Relaxed structures: Li3OCl

Superlattices of Li3OCl and Li3OBr were built with (001) interfaces. Each has n planes of Cl and then n of Br, and n was varied. Each stands free: its atoms and lattice relaxed, so the two kinds of layer share one in-plane lattice. The two pure crystals are given unstrained, in the same structure.

Li3OCl (Pm-3m), relaxed in LDA (SIESTA):
{"group": "Pm-3m", "cell": {"a": 3.804}, "sites": [["Cl", "1b", 0.5, 0.5, 0.5], ["Li", "3d", 0, 0, 0.5], ["O", "1a", 0, 0, 0]]}

Li6O2BrCl (P4/mmm), 1 + 1 superlattice, relaxed in r2SCAN (VASP):
{"group": "P4/mmm", "cell": {"a": 3.895, "c": 7.78}, "sites": [["Br", "1c", 0.5, 0.5, 0], ["Cl", "1d", 0.5, 0.5, 0.5], ["Li", "1a", 0, 0, 0], ["Li", "1b", 0, 0, 0.5], ["Li", "4i", 0, 0.5, 0.2564], ["O", "2g", 0, 0, 0.2546]]}

Li6O2BrCl (P4/mmm), 1 + 1 superlattice, relaxed in PBEsol (Quantum ESPRESSO):
{"group": "P4/mmm", "cell": {"a": 3.885, "c": 7.773}, "sites": [["Br", "1c", 0.5, 0.5, 0], ["Cl", "1d", 0.5, 0.5, 0.5], ["Li", "1a", 0, 0, 0], ["Li", "1b", 0, 0, 0.5], ["Li", "4i", 0, 0.5, 0.2566], ["O", "2g", 0, 0, 0.2545]]}

Li6O2BrCl (P4/mmm), 1 + 1 superlattice, relaxed in LDA (SIESTA):
{"group": "P4/mmm", "cell": {"a": 3.853, "c": 7.706}, "sites": [["Br", "1c", 0.5, 0.5, 0], ["Cl", "1d", 0.5, 0.5, 0.5], ["Li", "1a", 0, 0, 0], ["Li", "1b", 0, 0, 0.5], ["Li", "4i", 0, 0.5, 0.2566], ["O", "2g", 0, 0, 0.2542]]}

Li6O2BrCl (P4/mmm), 2 + 2 superlattice, relaxed in r2SCAN (VASP):
{"group": "P4/mmm", "cell": {"a": 3.893, "c": 15.595}, "sites": [["Br", "2h", 0.5, 0.5, 0.1279], ["Cl", "2h", 0.5, 0.5, 0.3779], ["Li", "2e", 0, 0.5, 0.5], ["Li", "2f", 0, 0.5, 0], ["Li", "2g", 0, 0, 0.1275], ["Li", "2g", 0, 0, 0.3777], ["Li", "4i", 0, 0.5, 0.256], ["O", "1a", 0, 0, 0], ["O", "1b", 0, 0, 0.5], ["O", "2g", 0, 0, 0.255]]}

Li6O2BrCl (P4/mmm), 2 + 2 superlattice, relaxed in PBEsol (Quantum ESPRESSO):
{"group": "P4/mmm", "cell": {"a": 3.885, "c": 15.55}, "sites": [["Br", "2h", 0.5, 0.5, 0.1278], ["Cl", "2h", 0.5, 0.5, 0.3778], ["Li", "2e", 0, 0.5, 0.5], ["Li", "2f", 0, 0.5, 0], ["Li", "2g", 0, 0, 0.1275], ["Li", "2g", 0, 0, 0.3775], ["Li", "4i", 0, 0.5, 0.256], ["O", "1a", 0, 0, 0], ["O", "1b", 0, 0, 0.5], ["O", "2g", 0, 0, 0.2548]]}

Li6O2BrCl (P4/mmm), 2 + 2 superlattice, relaxed in LDA (SIESTA):
{"group": "P4/mmm", "cell": {"a": 3.852, "c": 15.413}, "sites": [["Br", "2h", 0.5, 0.5, 0.1278], ["Cl", "2h", 0.5, 0.5, 0.3778], ["Li", "2e", 0, 0.5, 0.5], ["Li", "2f", 0, 0.5, 0], ["Li", "2g", 0, 0, 0.1274], ["Li", "2g", 0, 0, 0.3774], ["Li", "4i", 0, 0.5, 0.2559], ["O", "1a", 0, 0, 0], ["O", "1b", 0, 0, 0.5], ["O", "2g", 0, 0, 0.2546]]}

Li3OBr (Pm-3m), relaxed in LDA (SIESTA):
{"group": "Pm-3m", "cell": {"a": 3.9}, "sites": [["Br", "1b", 0.5, 0.5, 0.5], ["Li", "3d", 0, 0, 0.5], ["O", "1a", 0, 0, 0]]}
